Tetragonal GePb2 from first principles

GePb2 was built from GeSi2 (I-4m2; itself made from Si by substitution) by replacing Si by Pb.

How was it computed?
The geometry is from PBE (our DFT code, 420 eV cutoff) under symmetry constraints. Values from the machine-learned potential PET-OMat-S, r2SCAN+rVV10 (our DFT code) and PBEsol (VASP) follow a separate relaxation.

Computing times, on virtual CPUs of a shared Intel Xeon (Granite Rapids) server
Method | k-points | One run
PBE (our DFT code) | 8×8×8 | 2.6 min on 1 CPU
PBEsol (VASP) | 8×8×8 | not given
r2SCAN+rVV10 (our DFT code) | 8×8×8 | 1.9 min on 1 CPU
PET-OMat-S | n/a | under 1 s on 1 CPU
One run is the wall time to compute the 6-atom cell from scratch, at fixed geometry with those k-points, plus any analysis of its bands, orbitals and charges, which differs between methods.

The density of states is a broadened average over interpolated bands, and can be 20% or more from the value at the Fermi level itself.

Where are the atoms?
Tetragonal, I-4m2 (No. 119), with a = 4.651 Å, c = 20.443 Å
Pb 2c (0, 1/2, 1/4), 4f (1/2, 0, 0.0948), 2b (0, 0, 1/2)
Ge 4e (0, 0, 0.1719)

What is known of its stability?
At 0 K, PBE finds no imaginary vibration at the zone centre, though PET-OMat-S finds it unstable, with imaginary vibration at the zone centre (down to 25i cm⁻¹). In PBE it is unstable against its elements.

What does the calculation predict?
Property | Method and value
Formation energy (eV/atom) | PBE gives 0.267, PET-OMat-S gives 0.274, r2SCAN+rVV10 gives 0.271, PBEsol gives 0.315
Volume per atom (Å³) | PBE gives 36.85, PET-OMat-S gives 36.65, r2SCAN+rVV10 gives 34.53, PBEsol gives 34.87
Bulk modulus (GPa) | PBE gives 31
Density of states at E_F (states/eV per atom) | PBE gives 0.32, r2SCAN+rVV10 gives 0.24, PBEsol gives 0.27
Shear modulus (GPa) | PBE gives 10
Highest phonon at Γ (cm⁻¹) | PBE gives 166, PET-OMat-S gives 164

It has no band gap in PBE, and the states at the Fermi level are mainly Pb p and Ge p. Local-orbital LDA in the program CP2K disagrees on the volume per atom, giving 31.90 Å³.